Relaxed structures: PtSb2

The amount of Pb in PtSb2 was varied, by putting it in place of one Sb atom in cells of 24 and 12 atoms. In each cell the atoms and the lattice relaxed.

Pb substituting for Sb in PtSb2 (Pa-3), 6.25% Pb, relaxed in r2SCAN (VASP):
{"group": "R3", "cell": {"a": 9.245, "c": 22.449}, "sites": [["Pb", "3a", 0, 0, 0.3138], ["Pt", "3a", 0, 0, 0.4999], ["Pt", "3a", 0, 0, 0.9994], ["Pt", "9b", 0.1667, 0.3336, 0.8329], ["Pt", "9b", 0.1702, 0.829, 0.3341], ["Sb", "3a", 0, 0, 0.1858], ["Sb", "3a", 0, 0, 0.6884], ["Sb", "3a", 0, 0, 0.8133], ["Sb", "9b", 0.0004, 0.25, 0.5628], ["Sb", "9b", 0.0009, 0.2504, 0.0621], ["Sb", "9b", 0.0823, 0.6671, 0.6042], ["Sb", "9b", 0.0832, 0.6667, 0.1037]]}

Pb substituting for Sb in PtSb2 (Pa-3), 6.25% Pb, relaxed in PBEsol (VASP):
{"group": "R3", "cell": {"a": 9.186, "c": 22.297}, "sites": [["Pb", "3a", 0, 0, 0.3141], ["Pt", "3a", 0, 0, 0.4999], ["Pt", "3a", 0, 0, 0.9994], ["Pt", "9b", 0.1667, 0.3335, 0.833], ["Pt", "9b", 0.1701, 0.8291, 0.334], ["Sb", "3a", 0, 0, 0.1853], ["Sb", "3a", 0, 0, 0.688], ["Sb", "3a", 0, 0, 0.814], ["Sb", "9b", 0.0008, 0.7491, 0.9377], ["Sb", "9b", 0.0011, 0.7504, 0.4373], ["Sb", "9b", 0.0835, 0.4167, 0.7286], ["Sb", "9b", 0.0839, 0.4164, 0.2292]]}

Pb substituting for Sb in PtSb2 (Pa-3), 6.25% Pb, relaxed in rev-vdW-DF2 (CP2K):
{"group": "R3", "cell": {"a": 9.376, "c": 22.766}, "sites": [["Pb", "3a", 0, 0, 0.3138], ["Pt", "3a", 0, 0, 0.4999], ["Pt", "3a", 0, 0, 0.9994], ["Pt", "9b", 0.1665, 0.3334, 0.8329], ["Pt", "9b", 0.1699, 0.8292, 0.3341], ["Sb", "3a", 0, 0, 0.1854], ["Sb", "3a", 0, 0, 0.6882], ["Sb", "3a", 0, 0, 0.8136], ["Sb", "9b", 0.0001, 0.7489, 0.9376], ["Sb", "9b", 0.0003, 0.2501, 0.062], ["Sb", "9b", 0.0004, 0.7499, 0.4373], ["Sb", "9b", 0.0837, 0.4167, 0.2294]]}

Pb substituting for Sb in PtSb2 (Pa-3), 12.5% Pb, relaxed in r2SCAN (VASP):
{"group": "R3", "cell": {"a": 9.307, "c": 11.177}, "sites": [["Pb", "3a", 0, 0, 0.6296], ["Pt", "3a", 0, 0, 0.9985], ["Pt", "9b", 0.0083, 0.504, 0.0011], ["Sb", "3a", 0, 0, 0.3717], ["Sb", "9b", 0.0003, 0.2513, 0.8745], ["Sb", "9b", 0.0845, 0.6678, 0.7911]]}

Pb substituting for Sb in PtSb2 (Pa-3), 12.5% Pb, relaxed in PBEsol (VASP):
{"group": "R3", "cell": {"a": 9.248, "c": 11.09}, "sites": [["Pb", "3a", 0, 0, 0.6309], ["Pt", "3a", 0, 0, 0.9984], ["Pt", "9b", 0.0081, 0.5039, 0.001], ["Sb", "3a", 0, 0, 0.3711], ["Sb", "9b", 0.0824, 0.4149, 0.5417], ["Sb", "9b", 0.084, 0.6668, 0.7905]]}

Pb substituting for Sb in PtSb2 (Pa-3), 12.5% Pb, relaxed in rev-vdW-DF2 (CP2K):
{"group": "R3", "cell": {"a": 9.44, "c": 11.331}, "sites": [["Pb", "3a", 0, 0, 0.6294], ["Pt", "3a", 0, 0, 0.9987], ["Pt", "9b", 0.0077, 0.5036, 0.0011], ["Sb", "3a", 0, 0, 0.3709], ["Sb", "9b", 0.0823, 0.4155, 0.5416], ["Sb", "9b", 0.084, 0.667, 0.7909]]}
